Relaxed structures: Ba3Hf2TiO9

One point defect at a time was put into Ba3Hf2TiO9: Ba vacancy (site 1 of 2); Ba vacancy (site 2 of 2). The perfect cell has 30 atoms. Its lattice was held, and the atoms relaxed.

Ba3Hf2TiO9 (P-3m1), relaxed in PBEsol (VASP):
{"group": "P-3m1", "cell": {"a": 5.791, "c": 7.097}, "sites": [["Ba", "1a", 0, 0, 0], ["Ba", "2d", "1/3", "2/3", 0.6639], ["Hf", "2d", "1/3", "2/3", 0.1714], ["O", "3e", 0, 0.5, 0], ["O", "6i", 0.1623, 0.3246, 0.339], ["Ti", "1b", 0, 0, 0.5]]}

A neutral Ba vacancy (site 1 of 2) in Ba3Hf2TiO9 (P-3m1), 30-atom cell, spin-polarized, relaxed in PBEsol (VASP):
29
Lattice="-2.8956 5.0153 0 2.8956 5.0153 0 0 0 -14.1937" pbc="T T T"
Hf 0 3.344 -13.057
O 0 1.664 -11.857
O -1.454 4.183 -11.857
O 1.454 4.183 -11.857
Ba 0 6.687 -11.875
Hf 0 0 -10.561
O -1.372 5.895 -9.506
O 1.372 5.895 -9.506
O 0 8.272 -9.505
Ba 0 3.343 -9.419
Ti 0 6.687 -8.293
O 0 5.069 -7.19
O -1.401 7.496 -7.19
O 1.401 7.496 -7.19
Hf 0 3.344 -6.019
Ba 0 6.687 -4.871
O 0 1.721 -4.72
O -1.405 4.155 -4.72
O 1.405 4.155 -4.72
Hf 0 0 -3.654
Ba 0 3.344 -2.394
O -1.412 5.872 -2.36
O 1.412 5.872 -2.36
O 0 8.318 -2.36
Ti 0 6.687 -1.27
Ba 0 0 -0.059
O 0 5.057 -0.074
O -1.412 7.502 -0.074
O 1.412 7.502 -0.074

A neutral Ba vacancy (site 2 of 2) in Ba3Hf2TiO9 (P-3m1), 30-atom cell, spin-polarized, relaxed in PBEsol (VASP):
{"group": "P-3m1", "cell": {"a": 5.791, "c": 14.194}, "sites": [["Ba", "1b", 0, 0, 0.5], ["Ba", "2d", "1/3", "2/3", 0.3324], ["Ba", "2d", "1/3", "2/3", 0.837], ["Hf", "2d", "1/3", "2/3", 0.0817], ["Hf", "2d", "1/3", "2/3", 0.5874], ["O", "3e", 0, 0.5, 0], ["O", "3f", 0, 0.5, 0.5], ["O", "6i", 0.1624, 0.3248, 0.6691], ["O", "6i", 0.1656, 0.3313, 0.1736], ["Ti", "2c", 0, 0, 0.2412]]}
